Relaxed structures: Ba2Sr6Ca

Films of Ba2Sr6Ca with (100) faces were cut to different thicknesses. Each has the bulk's composition, and bare surfaces. Indices refer to the conventional cell of the ordered crystal (C2/m). The in-plane lattice was held at the bulk's, and all atoms relaxed.

Ba2Sr6Ca (C2/m), relaxed in PBEsol:
{"group": "C2/m", "cell": {"a": 13.208, "b": 5.955, "c": 12.553, "beta": 107.85}, "sites": [["Ba", "4i", 0.1679, 0.5, 0.5577], ["Ca", "2a", 0, 0, 0], ["Sr", "4i", 0.0064, 0, 0.6759], ["Sr", "4i", 0.1566, 0.5, 0.2125], ["Sr", "4i", 0.1715, 0.5, 0.8944]]}

The (100) surface of Ba2Sr6Ca (C2/m), 6.2 Å film, relaxed in r2SCAN:
9
Lattice="6.1643 0 0 0 12.8954 0 0 0 17.3017" pbc="T T F"
Ba 0 4.403 6.454
Sr 0 0.033 6.63
Sr 0 8.771 6.654
Sr 3.082 2.168 8.644
Sr 3.082 6.63 8.657
Ca 3.082 10.847 8.651
Sr 0 0.027 10.647
Sr 0 8.765 10.672
Ba 0 4.396 10.848

The (100) surface of Ba2Sr6Ca (C2/m), 6.2 Å film, relaxed in PBEsol:
9
Lattice="5.9596 0 0 0 12.5441 0 0 0 17.3017" pbc="T T F"
Ba 0 4.293 6.5
Sr 0 0.054 6.645
Sr 0 8.524 6.709
Sr 2.98 2.129 8.632
Sr 2.98 6.43 8.67
Ca 2.98 10.552 8.651
Sr 0 0.035 10.593
Sr 0 8.505 10.656
Ba 0 4.266 10.802

The (100) surface of Ba2Sr6Ca (C2/m), 12.5 Å film, relaxed in r2SCAN:
18
Lattice="6.1643 0 0 0 12.8954 0 0 0 23.5494" pbc="T T F"
Ba 0 4.431 6.259
Sr 0 0.037 6.491
Sr 0 8.797 6.601
Sr 3.082 2.184 8.511
Sr 3.082 6.668 8.6
Ca 3.082 10.859 8.615
Sr 0 0.04 10.59
Ba 0 4.46 10.631
Sr 0 8.791 10.726
Sr 3.082 10.855 12.824
Ba 3.082 2.29 12.919
Sr 3.082 6.71 12.959
Sr 0 0.083 14.949
Ca 0 8.787 14.934
Sr 0 4.567 15.038
Sr 3.082 10.849 16.949
Sr 3.082 6.713 17.058
Ba 3.082 2.32 17.29

The (100) surface of Ba2Sr6Ca (C2/m), 12.5 Å film, relaxed in PBEsol:
18
Lattice="5.9596 0 0 0 12.5441 0 0 0 23.5494" pbc="T T F"
Ba 0 4.311 6.409
Sr 0 0.054 6.613
Sr 0 8.551 6.697
Sr 2.98 2.146 8.626
Sr 2.98 6.474 8.68
Ca 2.98 10.569 8.698
Sr 0 0.059 10.635
Ba 0 4.336 10.658
Sr 0 8.548 10.737
Sr 2.98 10.563 12.813
Ba 2.98 2.231 12.892
Sr 2.98 6.507 12.915
Sr 0 0.093 14.87
Sr 0 4.42 14.923
Ca 0 8.542 14.852
Sr 2.98 6.513 16.936
Sr 2.98 10.559 16.853
Ba 2.98 2.256 17.14

The (100) surface of Ba2Sr6Ca (C2/m), 18.7 Å film, relaxed in r2SCAN:
27
Lattice="6.1643 0 0 0 12.8954 0 0 0 29.797" pbc="T T F"
Ba 0 4.436 6.15
Sr 0 0.033 6.38
Sr 0 8.79 6.567
Sr 3.082 2.186 8.385
Sr 3.082 6.659 8.538
Ca 3.082 10.863 8.539
Sr 0 0.039 10.475
Ba 0 4.47 10.53
Sr 0 8.788 10.683
Ba 3.082 2.302 12.74
Sr 3.082 10.858 12.723
Sr 3.082 6.715 12.887
Sr 0 0.083 14.829
Ca 0 8.799 14.899
Sr 0 4.619 14.969
Sr 3.082 10.882 16.91
Ba 3.082 2.4 17.058
Sr 3.082 6.74 17.074
Sr 0 8.809 19.114
Ba 0 0.232 19.267
Sr 0 4.664 19.322
Ca 3.082 6.734 21.258
Sr 3.082 10.938 21.259
Sr 3.082 2.516 21.412
Sr 0 8.808 23.23
Sr 0 4.669 23.417
Ba 0 0.266 23.647

The (100) surface of Ba2Sr6Ca (C2/m), 18.7 Å film, relaxed in PBEsol:
27
Lattice="5.9596 0 0 0 12.5441 0 0 0 29.797" pbc="T T F"
Ba 0 4.319 6.384
Sr 0 0.055 6.589
Sr 0 8.551 6.719
Sr 2.98 2.153 8.593
Sr 2.98 6.471 8.687
Ca 2.98 10.576 8.699
Sr 0 0.062 10.612
Ba 0 4.348 10.649
Sr 0 8.55 10.758
Ba 2.98 2.243 12.813
Sr 2.98 10.57 12.789
Sr 2.98 6.516 12.91
Sr 0 0.102 14.856
Sr 0 4.472 14.941
Ca 0 8.559 14.899
Sr 2.98 10.602 16.887
Ba 2.98 2.331 16.984
Sr 2.98 6.548 17.008
Sr 0 8.568 19.039
Ba 0 0.226 19.148
Sr 0 4.512 19.185
Ca 2.98 6.542 21.098
Sr 2.98 10.647 21.11
Sr 2.98 2.421 21.204
Sr 0 8.567 23.078
Sr 0 4.519 23.208
Ba 0 0.255 23.413
